Relaxed structures: CuSn4

Films of CuSn4 with (110) faces were cut to different thicknesses. Each has the bulk's composition, and bare surfaces. The in-plane lattice was held at the bulk's, and all atoms relaxed.

The (110) surface of CuSn4 (Ccce), 5.5 Å film, relaxed in PBEsol (GPAW):
10
Lattice="6.2711 0 0 0 6.6845 0 0 0 17.9595" pbc="T T F"
Sn 1.461 0.088 6.74
Sn 4.781 0.263 7.641
Sn 4.995 3.411 7.591
Cu 2.953 5.044 8.121
Sn 2.006 2.582 8.229
Sn 1.129 6.192 9.73
Cu 0.183 3.73 9.838
Sn 4.626 1.826 10.319
Sn 4.412 5.363 10.369
Sn 1.675 2.001 11.22

The (110) surface of CuSn4 (Ccce), 8.3 Å film, relaxed in PBEsol (GPAW):
15
Lattice="6.2711 0 0 0 6.6845 0 0 0 20.732" pbc="T T F"
Sn 1.708 0.442 6.809
Sn 5.06 0.418 7.579
Sn 5.297 3.598 7.804
Cu 3.248 5.239 7.993
Sn 2.025 2.921 8.41
Sn 1.133 5.893 9.443
Sn 4.332 1.874 10.27
Cu 0.12 3.649 10.366
Sn 4.332 5.424 10.462
Sn 1.133 1.405 11.289
Sn 2.025 4.378 12.322
Cu 3.248 2.059 12.739
Sn 5.297 3.7 12.928
Sn 5.06 0.195 13.153
Sn 1.708 0.171 13.923

The (110) surface of CuSn4 (Ccce), 11.1 Å film, relaxed in PBEsol (GPAW):
20
Lattice="6.2711 0 0 0 6.6845 0 0 0 23.5044" pbc="T T F"
Sn 1.373 0.335 6.723
Sn 4.709 0.347 7.516
Sn 4.985 3.498 7.772
Cu 2.915 5.154 7.909
Sn 1.846 2.796 8.369
Sn 0.849 5.895 9.427
Cu 6.191 3.607 10.332
Sn 4.119 5.465 10.33
Sn 4.221 1.833 10.365
Sn 1.306 1.488 11.265
Sn 1.829 4.334 12.24
Sn 5.186 3.989 13.139
Sn 5.288 0.358 13.175
Cu 3.216 2.216 13.172
Sn 2.287 6.612 14.077
Sn 1.289 3.026 15.136
Cu 0.221 0.669 15.596
Sn 4.422 2.324 15.732
Sn 4.698 5.475 15.988
Sn 1.763 5.487 16.781
